Relaxed structures: LaI2

One point defect at a time was put into LaI2: I vacancy (site 1 of 2); La vacancy. The perfect cell has 36 atoms. Its lattice was held, and the atoms relaxed.

LaI2 (Cm), relaxed in r2SCAN+D3(BJ):
{"group": "Cm", "cell": {"a": 7.453, "b": 4.303, "c": 8.004, "beta": 108.08}, "sites": [["I", "2a", 0.2418, 0, 0.7255], ["I", "2a", 0.4249, 0, 0.2748], ["La", "2a", 0.0001, 0, 0.0001]]}

LaI2 (Cm), relaxed in rVV10:
{"group": "Cm", "cell": {"a": 7.479, "b": 4.318, "c": 7.947, "beta": 108.28}, "sites": [["I", "2a", 0.0727, 0.5, 0.718], ["I", "2a", 0.2606, 0.5, 0.2816], ["La", "2a", 0.4999, 0.5, 0]]}

A neutral I vacancy (site 1 of 2) in LaI2 (Cm), 36-atom cell, relaxed in r2SCAN+D3(BJ):
35
Lattice="6.4541 6.2104 -7.6082 -6.4541 6.2104 -7.6082 -6.4541 8.6946 7.6082" pbc="T T T"
I -2.151 11.194 -9.681
I -4.274 14.972 -9.716
La -4.301 9.873 -7.619
La -0.001 9.873 -7.619
La -6.377 13.714 -7.631
La -2.151 13.703 -7.61
La -4.159 17.475 -7.583
La -6.464 21.053 -7.591
I -6.446 11.211 -5.568
I -2.151 11.196 -5.553
I 2.143 11.211 -5.568
I -4.277 7.414 -5.499
I -0.026 7.414 -5.499
I 4.303 7.442 -5.519
I -4.291 14.973 -5.499
I -6.402 18.568 -5.494
I -8.605 12.439 -2.231
I -4.3 4.984 -2.079
I -0.003 4.984 -2.079
I -2.151 8.712 -2.076
I -6.483 8.762 -2.108
I -4.35 12.384 -2.091
I 0.048 12.384 -2.091
I -10.743 16.087 -2.071
I -6.468 16.087 -2.071
I -2.151 16.128 -2.075
La -2.151 3.709 -0.002
La -4.379 7.503 -0.023
La -6.597 11.264 0.026
La -2.151 11.254 -0.008
La -8.605 14.779 0.044
La -4.293 14.843 0.017
I -2.151 8.699 2.031
I -6.466 8.762 2.109
I -4.355 12.358 2.115

A neutral I vacancy (site 1 of 2) in LaI2 (Cm), 36-atom cell, relaxed in rVV10:
35
Lattice="6.4772 6.2327 -7.5458 -6.4772 6.2327 -7.5458 -6.4772 8.7257 7.5458" pbc="T T T"
I -2.159 11.221 -9.668
I -4.283 15.016 -9.687
La -4.307 9.905 -7.555
La -0.011 9.905 -7.555
La -6.419 13.761 -7.568
La -2.159 13.722 -7.547
La -4.215 17.516 -7.515
La -6.478 21.162 -7.533
I -6.456 11.244 -5.464
I 2.137 11.244 -5.464
I -4.288 7.435 -5.391
I -0.03 7.435 -5.391
I 4.318 7.477 -5.422
I -2.159 11.224 -5.439
I -4.298 15.017 -5.401
I -6.432 18.659 -5.398
I -8.636 12.47 -2.234
I -4.326 4.994 -2.118
I 0.007 4.994 -2.118
I -2.159 8.747 -2.121
I -6.512 8.783 -2.141
I -4.36 12.45 -2.125
I 0.041 12.45 -2.125
I -10.77 16.142 -2.117
I -6.502 16.142 -2.117
I -2.159 16.203 -2.116
La -2.159 3.746 -0.001
La -4.376 7.529 -0.022
La -6.58 11.283 0.031
La -2.159 11.274 -0.009
La -8.636 14.841 0.05
La -4.317 14.929 0.013
I -2.159 8.734 2.079
I -6.497 8.784 2.145
I -4.363 12.426 2.148

A neutral La vacancy in LaI2 (Cm), 36-atom cell, relaxed in r2SCAN+D3(BJ):
35
Lattice="6.4541 6.2104 -7.6082 -6.4541 6.2104 -7.6082 -6.4541 8.6946 7.6082" pbc="T T T"
I -2.143 11.201 -9.682
I -4.256 14.88 -9.676
La -2.28 6.324 -7.612
La 2.28 6.324 -7.612
La -4.218 9.837 -7.613
La 0 9.873 -7.609
La -2.071 13.657 -7.606
La -4.444 17.374 -7.604
I 0 7.376 -5.555
I -6.454 11.149 -5.586
I -4.314 7.477 -5.502
I 4.314 7.477 -5.502
I -2.147 11.194 -5.535
I 2.147 11.194 -5.535
I -4.259 14.873 -5.541
I -6.454 18.583 -5.48
I -4.311 4.991 -2.073
I -2.198 8.669 -2.067
I -6.454 8.758 -2.111
I 0 12.394 -2.11
I -10.751 16.182 -2.126
I -2.157 16.182 -2.126
I 0 4.935 -2.033
I -8.635 12.439 -2.045
I -4.273 12.439 -2.045
I -6.454 16.068 -2.049
La -2.236 3.627 -0.005
La -4.383 7.446 0.002
La 0 7.524 -0.004
La -6.454 11.187 0.004
La -2.01 11.164 0.004
I -8.637 12.448 2.041
I -4.271 12.448 2.041
I -2.195 8.663 2.067
I -6.454 8.755 2.116

A neutral La vacancy in LaI2 (Cm), 36-atom cell, relaxed in rVV10:
35
Lattice="6.4772 6.2327 -7.5458 -6.4772 6.2327 -7.5458 -6.4772 8.7257 7.5458" pbc="T T T"
I -2.161 11.233 -9.65
I -4.295 14.947 -9.652
La -2.27 6.327 -7.549
La 2.27 6.327 -7.549
La -4.261 9.871 -7.548
La 0 9.944 -7.542
La -2.116 13.711 -7.542
La -4.445 17.455 -7.545
I 0 7.423 -5.457
I -6.477 11.181 -5.467
I -4.347 7.479 -5.422
I 4.347 7.479 -5.422
I -2.166 11.228 -5.436
I 2.166 11.228 -5.436
I -4.301 14.945 -5.444
I -6.477 18.691 -5.407
I 0 4.941 -2.088
I -4.316 5.001 -2.104
I -2.183 8.714 -2.107
I -6.477 8.773 -2.133
I -8.664 12.483 -2.09
I -4.29 12.483 -2.09
I 0 12.475 -2.13
I -10.81 16.215 -2.141
I -6.477 16.152 -2.082
I -2.145 16.215 -2.141
La -2.216 3.639 -0.002
La -4.361 7.479 0.004
La 0 7.49 -0.006
La -6.477 11.241 0.004
La -2.032 11.222 0.001
I -2.177 8.713 2.102
I -6.477 8.772 2.139
I -8.67 12.488 2.082
I -4.284 12.488 2.082
